Relaxed structures: In2Ga2N3As

In In2Ga2N3As, one In atom in 8 (4-fold site) was replaced by Mg, Zn or Pb. All runs used one cell of 32 atoms, in which the atoms and the lattice relaxed.

Mg substituting for In (4-fold site) in In2Ga2N3As (R3m), 1 in 8, relaxed in r2SCAN:
{"group": "R3m", "cell": {"a": 7.036, "c": 35.353}, "sites": [["As", "3a", 0, 0, 0.8133], ["As", "9b", 0.0017, 0.5009, 0.8132], ["Ga", "3a", 0, 0, 0.5129], ["Ga", "3a", 0, 0, 0.9969], ["Ga", "9b", 0.0068, 0.5034, 0.9964], ["Ga", "9b", 0.167, 0.334, 0.8476], ["In", "3a", 0, 0, 0.738], ["In", "9b", 0.1669, 0.3338, 0.0718], ["In", "9b", 0.1682, 0.3365, 0.5872], ["Mg", "3a", 0, 0, 0.2542], ["N", "3a", 0, 0, 0.0519], ["N", "3a", 0, 0, 0.3141], ["N", "3a", 0, 0, 0.5665], ["N", "9b", 0.0003, 0.5002, 0.0516], ["N", "9b", 0.167, 0.334, 0.6488], ["N", "9b", 0.1706, 0.3413, 0.9007]]}

Mg substituting for In (4-fold site) in In2Ga2N3As (R3m), 1 in 8, relaxed in PBEsol:
{"group": "R3m", "cell": {"a": 7.008, "c": 35.428}, "sites": [["As", "3a", 0, 0, 0.1872], ["As", "9b", 0.1677, 0.3354, 0.5205], ["Ga", "3a", 0, 0, 0.0032], ["Ga", "3a", 0, 0, 0.4868], ["Ga", "9b", 0.0002, 0.5001, 0.4853], ["Ga", "9b", 0.17, 0.3399, 0.337], ["In", "3a", 0, 0, 0.2622], ["In", "9b", 0.0004, 0.5002, 0.2618], ["In", "9b", 0.0031, 0.5016, 0.7458], ["Mg", "3a", 0, 0, 0.7455], ["N", "3a", 0, 0, 0.4333], ["N", "3a", 0, 0, 0.6858], ["N", "3a", 0, 0, 0.9482], ["N", "9b", 0.0004, 0.5002, 0.6846], ["N", "9b", 0.0079, 0.5039, 0.4324], ["N", "9b", 0.1668, 0.3335, 0.2818]]}

Zn substituting for In (4-fold site) in In2Ga2N3As (R3m), 1 in 8, relaxed in r2SCAN:
{"group": "R3m", "cell": {"a": 7.026, "c": 35.309}, "sites": [["As", "3a", 0, 0, 0.186], ["As", "9b", 0.1675, 0.335, 0.5203], ["Ga", "3a", 0, 0, 0.0032], ["Ga", "3a", 0, 0, 0.4872], ["Ga", "9b", 0.0036, 0.5018, 0.4854], ["Ga", "9b", 0.1697, 0.3394, 0.3372], ["In", "3a", 0, 0, 0.2617], ["In", "9b", 0.0004, 0.5002, 0.2617], ["In", "9b", 0.0024, 0.5012, 0.7461], ["N", "3a", 0, 0, 0.4336], ["N", "3a", 0, 0, 0.6864], ["N", "3a", 0, 0, 0.9482], ["N", "9b", 0.0004, 0.5002, 0.6847], ["N", "9b", 0.0115, 0.5057, 0.4322], ["N", "9b", 0.1668, 0.3336, 0.2819], ["Zn", "3a", 0, 0, 0.7452]]}

Zn substituting for In (4-fold site) in In2Ga2N3As (R3m), 1 in 8, relaxed in PBEsol:
{"group": "R3m", "cell": {"a": 6.996, "c": 35.371}, "sites": [["As", "3a", 0, 0, 0.1863], ["As", "9b", 0.1677, 0.3354, 0.5207], ["Ga", "3a", 0, 0, 0.0034], ["Ga", "3a", 0, 0, 0.4869], ["Ga", "9b", 0.0037, 0.5019, 0.485], ["Ga", "9b", 0.1696, 0.3392, 0.3374], ["In", "3a", 0, 0, 0.2618], ["In", "9b", 0.0004, 0.5002, 0.2619], ["In", "9b", 0.0025, 0.5013, 0.7459], ["N", "3a", 0, 0, 0.4335], ["N", "3a", 0, 0, 0.6865], ["N", "3a", 0, 0, 0.9484], ["N", "9b", 0.0002, 0.5001, 0.6847], ["N", "9b", 0.0129, 0.5064, 0.4319], ["N", "9b", 0.1667, 0.3335, 0.282], ["Zn", "3a", 0, 0, 0.7448]]}

Pb substituting for In (4-fold site) in In2Ga2N3As (R3m), 1 in 8, relaxed in r2SCAN:
{"group": "R3m", "cell": {"a": 7.145, "c": 35.447}, "sites": [["As", "3a", 0, 0, 0.1881], ["As", "9b", 0.0007, 0.5003, 0.1862], ["Ga", "3a", 0, 0, 0.0023], ["Ga", "3a", 0, 0, 0.4876], ["Ga", "9b", 0.0009, 0.5005, 0.0018], ["Ga", "9b", 0.169, 0.3381, 0.8223], ["In", "3a", 0, 0, 0.2614], ["In", "9b", 0.0004, 0.5002, 0.261], ["In", "9b", 0.1668, 0.3337, 0.0793], ["N", "3a", 0, 0, 0.4333], ["N", "3a", 0, 0, 0.6815], ["N", "3a", 0, 0, 0.9476], ["N", "9b", 0.0004, 0.5002, 0.9473], ["N", "9b", 0.1669, 0.3337, 0.0176], ["N", "9b", 0.1748, 0.3496, 0.7684], ["Pb", "3a", 0, 0, 0.7466]]}

Pb substituting for In (4-fold site) in In2Ga2N3As (R3m), 1 in 8, relaxed in PBEsol:
{"group": "R3m", "cell": {"a": 7.116, "c": 35.486}, "sites": [["As", "3a", 0, 0, 0.1883], ["As", "9b", 0.0008, 0.5004, 0.1866], ["Ga", "3a", 0, 0, 0.0025], ["Ga", "3a", 0, 0, 0.4872], ["Ga", "9b", 0.0013, 0.5006, 0.0021], ["Ga", "9b", 0.1689, 0.3378, 0.8219], ["In", "3a", 0, 0, 0.2616], ["In", "9b", 0.0003, 0.5002, 0.2612], ["In", "9b", 0.1669, 0.3339, 0.079], ["N", "3a", 0, 0, 0.4331], ["N", "3a", 0, 0, 0.6817], ["N", "3a", 0, 0, 0.9477], ["N", "9b", 0.0003, 0.5002, 0.9474], ["N", "9b", 0.1669, 0.3338, 0.0176], ["N", "9b", 0.1744, 0.3487, 0.7681], ["Pb", "3a", 0, 0, 0.7463]]}
